Computed properties of In6Te4SeS3 (P1)

In6Te4SeS3 was modelled from Sc3Te2S2 (C2/m) by replacing Sc by In, then replacing 25% of the S by Se in an ordered pattern.

The geometry is from r2SCAN (VASP, 450 eV cutoff). Values from PBEsol (VASP) and the machine-learned potential PET-OMat-S follow a separate relaxation.

Computing times, on virtual CPUs of a shared Intel Xeon server
Method | k-points | One run
r2SCAN (VASP) | 5×5×4 | 3.4 min on 12 CPUs
PBEsol (VASP) | 5×5×4 | 4.1 min on 6 CPUs
PET-OMat-S | n/a | under 1 s on 1 CPU
One run is the wall time to compute the 14-atom cell from scratch, at fixed geometry with those k-points, plus any analysis of its bands, orbitals and charges, which differs between methods.

The density of states is a broadened average over interpolated bands, and can be 20% or more from the value at the Fermi level itself.

The crystal is triclinic (P1). Its primitive cell in POSCAR format:
In6Te4SeS3
1.0
-6.6667 2.0242 -0.0676
0.0021 8.1038 0.0035
1.0019 -4.0548 -7.0505
Se S In Te
1 3 6 4
Direct
0.262 0.1285 0.8874
0.2726 0.6323 0.8988
0.7337 0.8676 0.1028
0.73 0.3718 0.102
0.9965 0.994 0.0025
0.9931 0.5085 0.0064
0.4885 0.7446 0.2356
0.4893 0.251 0.2385
0.5165 0.2546 0.7639
0.5131 0.7488 0.7646
0.763 0.8653 0.6176
0.7649 0.3655 0.6145
0.2401 0.1326 0.3816
0.2366 0.635 0.3839

Volume per atom (Å³): r2SCAN gives 27.24, PBEsol gives 26.28, PET-OMat-S gives 28.01
Bulk modulus (GPa): PET-OMat-S gives 33
Density of states within 0.4 eV of E_F (states/eV per atom): r2SCAN gives 0.23, PBEsol gives 0.25

It has no band gap in r2SCAN, and the states at the Fermi level are mainly In s and Te p.

At 0 K, PET-OMat-S finds no imaginary vibration at the zone centre.